Relaxed structures: Ag3Cu5O4

One point defect at a time was put into Ag3Cu5O4: Cu vacancy (8-fold site); Ag vacancy (site 2 of 3). The perfect cell has 24 atoms. Its lattice was held, and the atoms relaxed.

Ag3Cu5O4 (P2/m), relaxed in PBE (VASP):
{"group": "P2/m", "cell": {"a": 4.386, "b": 5.943, "c": 7.121, "beta": 98.7}, "sites": [["Ag", "1e", 0.5, 0.5, 0], ["Ag", "1g", 0.5, 0, 0.5], ["Ag", "1h", 0.5, 0.5, 0.5], ["Cu", "1d", 0.5, 0, 0], ["Cu", "4o", 0.0267, 0.2503, 0.759], ["O", "2m", 0.2761, 0, 0.7562], ["O", "2n", 0.218, 0.5, 0.2328]]}

A neutral Cu vacancy (8-fold site) in Ag3Cu5O4 (P2/m), 24-atom cell, relaxed in PBE (VASP):
{"group": "C2/m", "cell": {"a": 8.772, "b": 11.886, "c": 7.778, "beta": 115.18}, "sites": [["Ag", "4f", 0.25, 0.25, 0.5], ["Ag", "4g", 0, 0.2481, 0], ["Ag", "4i", 0.2436, 0.5, 0.504], ["Cu", "2a", 0, 0, 0], ["Cu", "8j", 0.1061, 0.3774, 0.7537], ["Cu", "8j", 0.1102, 0.1277, 0.7572], ["O", "4i", 0.0124, 0, 0.2461], ["O", "4i", 0.0185, 0.5, 0.2489], ["O", "8j", 0.237, 0.2527, 0.7674]]}

A neutral Ag vacancy (site 2 of 3) in Ag3Cu5O4 (P2/m), 24-atom cell, spin-polarized, relaxed in PBE (VASP):
{"group": "C2/m", "cell": {"a": 8.772, "b": 11.886, "c": 7.778, "beta": 115.18}, "sites": [["Ag", "2d", 0, 0.5, 0.5], ["Ag", "4h", 0, 0.2465, 0.5], ["Ag", "4i", 0.2329, 0, 0.9834], ["Cu", "4e", 0.25, 0.25, 0], ["Cu", "8j", 0.1163, 0.3737, 0.2294], ["Cu", "8j", 0.1284, 0.1229, 0.2456], ["O", "4i", 0.0098, 0.5, 0.779], ["O", "4i", 0.01, 0, 0.2576], ["O", "8j", 0.2497, 0.2497, 0.7586]]}
